Relaxed structures: ScCuO2

Shear strain was applied to ScCuO2 between [11-20] and [1-100]. The strain is the decrease of the right angle between them, in hundredths of a radian. Only the atoms relaxed in the strained cells.

ScCuO2 (P63/mmc), +1.5% shear strain between [11-20] and [1-100], relaxed in HSE06 (VASP):
{"group": "P2_1/m", "cell": {"a": 3.208, "b": 11.4, "c": 3.229, "beta": 119.35}, "sites": [["Cu", "2e", 0.3338, 0.75, 0.6658], ["O", "4f", 0.3334, 0.5889, 0.6655], ["Sc", "2a", 0, 0, 0]]}

ScCuO2 (P63/mmc), +1.5% shear strain between [11-20] and [1-100], relaxed in PBEsol (Quantum ESPRESSO):
{"group": "P2_1/m", "cell": {"a": 3.179, "b": 11.302, "c": 3.2, "beta": 119.35}, "sites": [["Cu", "2e", 0.3335, 0.75, 0.6659], ["O", "4f", 0.3334, 0.5894, 0.6651], ["Sc", "2a", 0, 0, 0]]}

ScCuO2 (P63/mmc), +1.5% shear strain between [11-20] and [1-100], relaxed in r2SCAN (VASP):
{"group": "P2_1/m", "cell": {"a": 3.204, "b": 11.394, "c": 3.225, "beta": 119.35}, "sites": [["Cu", "2e", 0.3334, 0.75, 0.6664], ["O", "4f", 0.3334, 0.5895, 0.6653], ["Sc", "2a", 0, 0, 0]]}

ScCuO2 (P63/mmc), +3% shear strain between [11-20] and [1-100], relaxed in HSE06 (VASP):
{"group": "P2_1/m", "cell": {"a": 3.188, "b": 11.4, "c": 3.23, "beta": 118.71}, "sites": [["Cu", "2e", 0.3334, 0.75, 0.6653], ["O", "4f", 0.3336, 0.5889, 0.6643], ["Sc", "2a", 0, 0, 0]]}

ScCuO2 (P63/mmc), +3% shear strain between [11-20] and [1-100], relaxed in PBEsol (Quantum ESPRESSO):
{"group": "P2_1/m", "cell": {"a": 3.158, "b": 11.302, "c": 3.2, "beta": 118.71}, "sites": [["Cu", "2e", 0.3337, 0.75, 0.6651], ["O", "4f", 0.3336, 0.5894, 0.6635], ["Sc", "2a", 0, 0, 0]]}

ScCuO2 (P63/mmc), +3% shear strain between [11-20] and [1-100], relaxed in r2SCAN (VASP):
{"group": "P2_1/m", "cell": {"a": 3.183, "b": 11.394, "c": 3.225, "beta": 118.71}, "sites": [["Cu", "2e", 0.3327, 0.75, 0.6646], ["O", "4f", 0.3335, 0.5895, 0.6637], ["Sc", "2a", 0, 0, 0]]}

ScCuO2 (P63/mmc), +4.5% shear strain between [11-20] and [1-100], relaxed in HSE06 (VASP):
{"group": "P2_1/m", "cell": {"a": 3.167, "b": 11.4, "c": 3.23, "beta": 118.05}, "sites": [["Cu", "2e", 0.3335, 0.75, 0.6647], ["O", "4f", 0.3339, 0.5889, 0.6632], ["Sc", "2a", 0, 0, 0]]}

ScCuO2 (P63/mmc), +4.5% shear strain between [11-20] and [1-100], relaxed in PBEsol (Quantum ESPRESSO):
{"group": "P2_1/m", "cell": {"a": 3.138, "b": 11.302, "c": 3.201, "beta": 118.05}, "sites": [["Cu", "2e", 0.3339, 0.75, 0.6646], ["O", "4f", 0.3338, 0.5894, 0.662], ["Sc", "2a", 0, 0, 0]]}

ScCuO2 (P63/mmc), +4.5% shear strain between [11-20] and [1-100], relaxed in r2SCAN (VASP):
{"group": "P2_1/m", "cell": {"a": 3.162, "b": 11.394, "c": 3.226, "beta": 118.05}, "sites": [["Cu", "2e", 0.3329, 0.75, 0.6638], ["O", "4f", 0.3337, 0.5896, 0.6623], ["Sc", "2a", 0, 0, 0]]}
